AuAlS2 (C2/c)

The starting structure is a calculated one from the Alexandria database (agm003033864).

How was it computed?
Structure relaxed by r2SCAN in our DFT code. Also run on that structure: G0W0@HSE06 (VASP). Relaxed separately: PBEsol (our DFT code).

Computing times, on virtual CPUs of a shared AMD EPYC server
Method | k-points | One run
r2SCAN (our DFT code) | 7×4×7 | 49 s on 1 CPU
PBEsol (our DFT code) | 7×4×7 | 38 s on 1 CPU
SCAN (GPAW) | 7×4×7 | not given
TASK (GPAW) | 7×4×7 | not given
HSE06 (our DFT code) | 4×2×4 | 37 s on 1 CPU
DD-r2SCANH (our DFT code) | 4×2×4 | 55 s on 1 CPU
G0W0@HSE06 (VASP) | 4×2×4 | not given
evGW0@PBEsol (VASP) | 4×2×4 | not given
One run is the wall time to compute the 8-atom cell from scratch, at fixed geometry with those k-points, plus any analysis of its bands, orbitals and charges, which differs between methods. One run of DD-r2SCANH (our DFT code) leaves out the run for its permittivity.

The G0W0@HSE06 gap is rough, as its basis and k-mesh aren't fully converged. The formation energy's elemental references include the S8 molecule.

Where are the atoms?
The crystal is monoclinic (C2/c). Its primitive cell in JSON:
{"lattice_angstrom": [[-3.5544, 0.0, 0.0], [0.0, -1.8172, 5.8822], [1.7772, 7.2553, -0.009]], "species": ["Al", "Al", "S", "S", "S", "S", "Au", "Au"], "fractional": [[0.5, 0.5, 0.5], [0.0, 0.0, 0.5], [0.3843, 0.1057, 0.315], [0.6157, 0.8943, 0.685], [0.0693, 0.3943, 0.685], [0.9307, 0.6057, 0.315], [0.0, 0.5, 0.0], [0.0, 0.0, 0.0]]}

What does the calculation predict?
Band gap (eV): r2SCAN gives 1.12, G0W0@HSE06 gives 1.56, PBEsol gives 0.60
Formation energy (eV/atom): r2SCAN gives −0.842, PBEsol gives −0.728
Volume per atom (Å³): r2SCAN gives 18.95, PBEsol gives 18.57
Mean static permittivity: r2SCAN gives 11.6
Bulk modulus (GPa): PBEsol gives 84

In r2SCAN the gap is indirect; the valence edge is mainly Au d and S p; the conduction edge is mainly Au p and Al s. The self-consistent evGW0@PBEsol in the program VASP gives a band gap of 1.33 eV.

What is known of its stability?
At 0 K, r2SCAN finds no imaginary vibration at the zone centre.